Relaxed structures: Sr3Ca3Sn10

In Sr3Ca3Sn10, every Sn atom was replaced by Si, Ge or Pb. Each began in the structure of Sr3Ca3Sn10, and the atoms and the lattice relaxed within its symmetry.

Sr3Ca3Sn10 (C2), relaxed in HSE12s:
{"group": "C2", "cell": {"a": 8.486, "b": 10.565, "c": 10.834, "beta": 90.3}, "sites": [["Ca", "2a", 0, 0.2976, 0], ["Ca", "2a", 0, 0.7025, 0], ["Ca", "2b", 0, 0.3004, 0.5], ["Sn", "4c", 0.0434, 0.5, 0.2458], ["Sn", "4c", 0.1883, 0.9989, 0.5558], ["Sn", "4c", 0.1898, 0.0005, 0.9499], ["Sn", "4c", 0.2029, 0.2015, 0.7515], ["Sn", "4c", 0.2087, 0.7982, 0.7556], ["Sr", "2b", 0, 0.7023, 0.5], ["Sr", "4c", 0.1466, 0.9996, 0.2511]]}

Sr3Ca3Si10 (C2), relaxed in PBEsol:
{"group": "C2", "cell": {"a": 7.729, "b": 9.499, "c": 9.606, "beta": 90.13}, "sites": [["Ca", "2a", 0, 0.2959, 0], ["Ca", "2a", 0, 0.7047, 0], ["Ca", "2b", 0, 0.2961, 0.5], ["Si", "4c", 0.0704, 0.5004, 0.246], ["Si", "4c", 0.1944, 0.0006, 0.9338], ["Si", "4c", 0.1954, 0.9985, 0.5725], ["Si", "4c", 0.2033, 0.1843, 0.7521], ["Si", "4c", 0.2087, 0.8153, 0.7554], ["Sr", "2b", 0, 0.7059, 0.5], ["Sr", "4c", 0.1619, 0.9997, 0.2506]]}

Sr3Ca3Si10 (C2), relaxed in HSE06:
{"group": "C2", "cell": {"a": 7.858, "b": 9.618, "c": 9.706, "beta": 90.05}, "sites": [["Ca", "2a", 0, 0.2959, 0], ["Ca", "2a", 0, 0.7044, 0], ["Ca", "2b", 0, 0.2961, 0.5], ["Si", "4c", 0.0767, 0.5005, 0.2463], ["Si", "4c", 0.1945, 0.0005, 0.9319], ["Si", "4c", 0.1957, 0.9985, 0.5741], ["Si", "4c", 0.2026, 0.1815, 0.7517], ["Si", "4c", 0.2079, 0.818, 0.7554], ["Sr", "2b", 0, 0.7061, 0.5], ["Sr", "4c", 0.1654, 0.9998, 0.2503]]}

Sr3Ca3Si10 (C2), relaxed in HSE12s:
{"group": "C2", "cell": {"a": 7.864, "b": 9.623, "c": 9.712, "beta": 90.03}, "sites": [["Ca", "2a", 0, 0.2959, 0], ["Ca", "2a", 0, 0.7045, 0], ["Ca", "2b", 0, 0.2959, 0.5], ["Si", "4c", 0.0773, 0.5005, 0.2464], ["Si", "4c", 0.1944, 0.0005, 0.9315], ["Si", "4c", 0.1956, 0.9985, 0.5743], ["Si", "4c", 0.2025, 0.181, 0.7517], ["Si", "4c", 0.2078, 0.8185, 0.7552], ["Sr", "2b", 0, 0.7062, 0.5], ["Sr", "4c", 0.1658, 0.9998, 0.2503]]}

Sr3Ca3Ge10 (C2), relaxed in PBEsol:
{"group": "C2", "cell": {"a": 7.85, "b": 9.696, "c": 9.838, "beta": 90.19}, "sites": [["Ca", "2a", 0, 0.2959, 0], ["Ca", "2a", 0, 0.7045, 0], ["Ca", "2b", 0, 0.2969, 0.5], ["Ge", "4c", 0.0571, 0.5001, 0.246], ["Ge", "4c", 0.194, 0.9987, 0.5638], ["Ge", "4c", 0.1945, 0.0005, 0.9418], ["Ge", "4c", 0.2045, 0.192, 0.7519], ["Ge", "4c", 0.2106, 0.8076, 0.7553], ["Sr", "2b", 0, 0.7054, 0.5], ["Sr", "4c", 0.1545, 0.9998, 0.2505]]}

Sr3Ca3Ge10 (C2), relaxed in HSE06:
{"group": "C2", "cell": {"a": 7.98, "b": 9.833, "c": 9.961, "beta": 90.11}, "sites": [["Ca", "2a", 0, 0.2963, 0], ["Ca", "2a", 0, 0.7037, 0], ["Ca", "2b", 0, 0.2973, 0.5], ["Ge", "4c", 0.0638, 0.5002, 0.2464], ["Ge", "4c", 0.1931, 0.9987, 0.5652], ["Ge", "4c", 0.1933, 0.0003, 0.9401], ["Ge", "4c", 0.2037, 0.1889, 0.7516], ["Ge", "4c", 0.2096, 0.8106, 0.7552], ["Sr", "2b", 0, 0.7053, 0.5], ["Sr", "4c", 0.1584, 0, 0.2504]]}

Sr3Ca3Ge10 (C2), relaxed in HSE12s:
{"group": "C2", "cell": {"a": 7.989, "b": 9.842, "c": 9.969, "beta": 90.09}, "sites": [["Ca", "2a", 0, 0.2964, 0], ["Ca", "2a", 0, 0.7037, 0], ["Ca", "2b", 0, 0.2973, 0.5], ["Ge", "4c", 0.0645, 0.5003, 0.2465], ["Ge", "4c", 0.1929, 0.9987, 0.5655], ["Ge", "4c", 0.1931, 0.0003, 0.9396], ["Ge", "4c", 0.2036, 0.1883, 0.7515], ["Ge", "4c", 0.2094, 0.8111, 0.7551], ["Sr", "2b", 0, 0.7053, 0.5], ["Sr", "4c", 0.159, 0.9999, 0.2503]]}

Sr3Ca3Pb10 (C2), relaxed in PBEsol:
{"group": "C2", "cell": {"a": 8.579, "b": 10.617, "c": 10.837, "beta": 90.87}, "sites": [["Ca", "2a", 0, 0.2843, 0], ["Ca", "2a", 0, 0.7172, 0], ["Ca", "2b", 0, 0.2903, 0.5], ["Pb", "4c", 0.0092, 0.5002, 0.2428], ["Pb", "4c", 0.2088, 0.9981, 0.5483], ["Pb", "4c", 0.2137, 0.001, 0.9606], ["Pb", "4c", 0.2182, 0.2173, 0.7529], ["Pb", "4c", 0.2257, 0.7828, 0.7559], ["Sr", "2b", 0, 0.7103, 0.5], ["Sr", "4c", 0.1045, 0.9995, 0.2517]]}

Sr3Ca3Pb10 (C2), relaxed in HSE06:
{"group": "C2", "cell": {"a": 8.685, "b": 10.788, "c": 11.052, "beta": 90.76}, "sites": [["Ca", "2a", 0, 0.2876, 0], ["Ca", "2a", 0, 0.7133, 0], ["Ca", "2b", 0, 0.2932, 0.5], ["Pb", "4c", 0.0206, 0.5001, 0.2431], ["Pb", "4c", 0.2038, 0.9983, 0.5515], ["Pb", "4c", 0.2073, 0.0008, 0.9572], ["Pb", "4c", 0.2133, 0.2131, 0.7528], ["Pb", "4c", 0.2207, 0.787, 0.7561], ["Sr", "2b", 0, 0.708, 0.5], ["Sr", "4c", 0.1153, 0.9996, 0.252]]}

Sr3Ca3Pb10 (C2), relaxed in HSE12s:
{"group": "C2", "cell": {"a": 8.691, "b": 10.802, "c": 11.073, "beta": 90.72}, "sites": [["Ca", "2a", 0, 0.2883, 0], ["Ca", "2a", 0, 0.7126, 0], ["Ca", "2b", 0, 0.2936, 0.5], ["Pb", "4c", 0.0219, 0.5001, 0.2434], ["Pb", "4c", 0.2027, 0.9983, 0.5518], ["Pb", "4c", 0.2059, 0.0007, 0.9566], ["Pb", "4c", 0.2127, 0.2124, 0.7526], ["Pb", "4c", 0.2199, 0.7877, 0.7559], ["Sr", "2b", 0, 0.7077, 0.5], ["Sr", "4c", 0.1172, 0.9996, 0.252]]}

Sr3Ca3Pb10 (C2), held on the lattice of Sr3Ca3Sn10, relaxed in r2SCAN:
{"group": "C2", "cell": {"a": 8.494, "b": 10.547, "c": 10.787, "beta": 90.34}, "sites": [["Ca", "2a", 0, 0.2867, 0], ["Ca", "2a", 0, 0.7146, 0], ["Ca", "2b", 0, 0.2904, 0.5], ["Pb", "4c", 0.0123, 0.5001, 0.2444], ["Pb", "4c", 0.2077, 0.9982, 0.5472], ["Pb", "4c", 0.211, 0.0008, 0.9597], ["Pb", "4c", 0.2165, 0.2161, 0.7525], ["Pb", "4c", 0.2237, 0.7841, 0.7554], ["Sr", "2b", 0, 0.7105, 0.5], ["Sr", "4c", 0.1091, 0.9996, 0.2513]]}

Sr3Ca3Pb10 (C2), held on the lattice of Sr3Ca3Sn10, relaxed in PBEsol:
{"group": "C2", "cell": {"a": 8.343, "b": 10.399, "c": 10.644, "beta": 90.55}, "sites": [["Ca", "2a", 0, 0.2829, 0], ["Ca", "2a", 0, 0.719, 0], ["Ca", "2b", 0, 0.287, 0.5], ["Pb", "4c", 0.0027, 0.5006, 0.2442], ["Pb", "4c", 0.2117, 0.9982, 0.5446], ["Pb", "4c", 0.216, 0.001, 0.9623], ["Pb", "4c", 0.22, 0.2188, 0.7525], ["Pb", "4c", 0.2278, 0.7812, 0.755], ["Sr", "2b", 0, 0.7132, 0.5], ["Sr", "4c", 0.1002, 0.9992, 0.2511]]}

Sr3Ca3Pb10 (C2), held on the lattice of Sr3Ca3Sn10, relaxed in HSE06:
{"group": "C2", "cell": {"a": 8.477, "b": 10.554, "c": 10.818, "beta": 90.35}, "sites": [["Ca", "2a", 0, 0.2857, 0], ["Ca", "2a", 0, 0.7156, 0], ["Ca", "2b", 0, 0.2897, 0.5], ["Pb", "4c", 0.0123, 0.5004, 0.2444], ["Pb", "4c", 0.2076, 0.9984, 0.548], ["Pb", "4c", 0.211, 0.0007, 0.9589], ["Pb", "4c", 0.2164, 0.2155, 0.7524], ["Pb", "4c", 0.2239, 0.7845, 0.755], ["Sr", "2b", 0, 0.711, 0.5], ["Sr", "4c", 0.1095, 0.9994, 0.2514]]}

Sr3Ca3Pb10 (C2), held on the lattice of Sr3Ca3Sn10, relaxed in HSE12s:
{"group": "C2", "cell": {"a": 8.488, "b": 10.565, "c": 10.834, "beta": 90.32}, "sites": [["Ca", "2a", 0, 0.2862, 0], ["Ca", "2a", 0, 0.715, 0], ["Ca", "2b", 0, 0.2901, 0.5], ["Pb", "4c", 0.0133, 0.5004, 0.2446], ["Pb", "4c", 0.2066, 0.9985, 0.5484], ["Pb", "4c", 0.21, 0.0007, 0.9583], ["Pb", "4c", 0.2161, 0.215, 0.7523], ["Pb", "4c", 0.2233, 0.785, 0.7549], ["Sr", "2b", 0, 0.7107, 0.5], ["Sr", "4c", 0.111, 0.9994, 0.2513]]}
